Relaxed structures: Sc3InAl2N6

In Sc3InAl2N6, a fraction x of the Al atoms was replaced by Ga. Every composition used one cell of 12 atoms with 2 of these sites, and the atoms and the lattice relaxed.

Sc3InAl2N6 (Cm), relaxed in r2SCAN:
{"group": "Cm", "cell": {"a": 16.02, "b": 3.109, "c": 5.406, "beta": 109.57}, "sites": [["Al", "2a", 0.1677, 0.5, 0.9965], ["Al", "2a", 0.331, 0, 0.0005], ["In", "2a", 0.3318, 0.5, 0.4965], ["N", "2a", 0.0866, 0, 0.7573], ["N", "2a", 0.0875, 0.5, 0.2523], ["N", "2a", 0.2442, 0, 0.2102], ["N", "2a", 0.2526, 0.5, 0.7778], ["N", "2a", 0.4128, 0.5, 0.2349], ["N", "2a", 0.4157, 0, 0.7664], ["Sc", "2a", 0.0002, 0.5, 0.5007], ["Sc", "2a", 0.0002, 0, 0.0021], ["Sc", "2a", 0.1698, 0, 0.505]]}

Sc3InAlGaN6 (Cm), relaxed in r2SCAN:
{"group": "Cm", "cell": {"a": 16.117, "b": 3.128, "c": 5.438, "beta": 109.57}, "sites": [["Al", "2a", 0.3318, 0, 0.6644], ["Ga", "2a", 0.1668, 0.5, 0.3377], ["In", "2a", 0.333, 0.5, 0.1691], ["N", "2a", 0.0839, 0, 0.4165], ["N", "2a", 0.0856, 0.5, 0.911], ["N", "2a", 0.2464, 0, 0.2798], ["N", "2a", 0.2546, 0.5, 0.7375], ["N", "2a", 0.4123, 0.5, 0.5911], ["N", "2a", 0.4165, 0, 0.0649], ["Sc", "2a", 0.0002, 0, 0.997], ["Sc", "2a", 0.1696, 0, 0.8321], ["Sc", "2a", 0.4993, 0, 0.4989]]}

Sc3InGa2N6 (Cm), relaxed in PBEsol:
{"group": "Cm", "cell": {"a": 16.096, "b": 3.14, "c": 5.448, "beta": 109.39}, "sites": [["Ga", "2a", 0.1644, 0.5, 0.3323], ["Ga", "2a", 0.3315, 0, 0.6631], ["In", "2a", 0.3336, 0.5, 0.1702], ["N", "2a", 0.0841, 0, 0.4163], ["N", "2a", 0.0851, 0.5, 0.9107], ["N", "2a", 0.2445, 0, 0.2723], ["N", "2a", 0.2524, 0.5, 0.7404], ["N", "2a", 0.4155, 0.5, 0.59], ["N", "2a", 0.4192, 0, 0.0762], ["Sc", "2a", 0.0001, 0, 0.9973], ["Sc", "2a", 0.0002, 0.5, 0.4999], ["Sc", "2a", 0.1695, 0, 0.8314]]}
